Relaxed structures: NaAgO

In NaAgO at 8 GPa, every Ag atom was replaced by Au or Tl. Each began in the structure of NaAgO, and the atoms and the lattice relaxed at 8 GPa within its symmetry.

NaAuO (Pnma), at 8 GPa, relaxed in r2SCAN (VASP):
{"group": "Pnma", "cell": {"a": 6.837, "b": 2.925, "c": 7.925}, "sites": [["Au", "4c", 0.2043, 0.75, 0.0225], ["Na", "4c", 0.0074, 0.75, 0.711], ["O", "4c", 0.2476, 0.75, 0.2857]]}

NaAuO (Pnma), at 8 GPa, relaxed in PBE (VASP):
{"group": "Pnma", "cell": {"a": 6.976, "b": 2.948, "c": 7.979}, "sites": [["Au", "4c", 0.201, 0.75, 0.0217], ["Na", "4c", 0.0072, 0.75, 0.7085], ["O", "4c", 0.2477, 0.75, 0.2857]]}

NaTlO (Pnma), at 8 GPa, relaxed in r2SCAN (VASP):
{"group": "Pnma", "cell": {"a": 5.773, "b": 3.132, "c": 10.17}, "sites": [["Na", "4c", 0.0623, 0.75, 0.7598], ["O", "4c", 0.1488, 0.75, 0.3612], ["Tl", "4c", 0.2493, 0.75, 0.0271]]}

NaTlO (Pnma), at 8 GPa, relaxed in PBE (VASP):
{"group": "Pnma", "cell": {"a": 5.826, "b": 3.169, "c": 10.307}, "sites": [["Na", "4c", 0.0636, 0.75, 0.7593], ["O", "4c", 0.1499, 0.75, 0.3593], ["Tl", "4c", 0.2497, 0.75, 0.0254]]}
